Computed properties of TiNbPd4Al2 (P-3m1)

This crystal was modelled from HfPd2Al (P63/mmc) by replacing Hf by Nb, then making a 2 + 2 superlattice of Nb and Ti (0001) planes (on the ordered crystal's own axes).

How was it computed?
r2SCAN: meta-GGA DFT (VASP), gave the structure
PBEsol: plane-wave DFT (GPAW), relaxed for itself
PET-OMAD-S: machine-learned potential, relaxed for itself

Computing times, on virtual CPUs of a shared AMD EPYC server
Method | k-points | One run
r2SCAN (VASP) | 8×8×2 | not given
r2SCAN (GPAW) | 8×8×2 | 30 min on 8 CPUs
PBEsol (GPAW) | 8×8×2 | 3.4 min on 8 CPUs
MS-PBEl (VASP) | 8×8×2 | not given
PET-OMAD-S | n/a | under 1 s on 1 CPU
One run is the wall time to compute the 16-atom cell from scratch, at fixed geometry with those k-points, plus any analysis of its bands, orbitals and charges, which differs between methods.

The density of states is a broadened average over interpolated bands, and can be 20% or more from the value at the Fermi level itself.

Where are the atoms?
The crystal is trigonal (P-3m1). Its primitive cell in POSCAR format:
TiNbPd4Al2
1.0
4.2262 0 0
-2.1131 3.66 0
0 0 16.5034
Al Pd Ti Nb
4 8 2 2
Direct
0 0 0.0019
0 0 0.4981
0 0 0.25
0 0 0.75
0.3333 0.6667 0.2925
0.3333 0.6667 0.793
0.6667 0.3333 0.2075
0.6667 0.3333 0.707
0.6667 0.3333 0.0438
0.6667 0.3333 0.543
0.3333 0.6667 0.4562
0.3333 0.6667 0.957
0.3333 0.6667 0.1258
0.6667 0.3333 0.3742
0.3333 0.6667 0.6236
0.6667 0.3333 0.8764

What does the calculation predict?
Formation energy (eV/atom): r2SCAN gives −0.610, PBEsol gives −0.596, PET-OMAD-S gives −0.612
Volume per atom (Å³): r2SCAN gives 15.95, PBEsol gives 15.71, PET-OMAD-S gives 15.70
Bulk modulus (GPa): PET-OMAD-S gives 165
Density of states within 0.4 eV of E_F (states/eV per atom): r2SCAN gives 0.55, PBEsol gives 0.61

It has no band gap in r2SCAN, and the states at the Fermi level are mainly Pd d, Ti d and Nb d.

What is known of its stability?
At 0 K, PET-OMAD-S finds no imaginary vibration in a supercell of 64 atoms.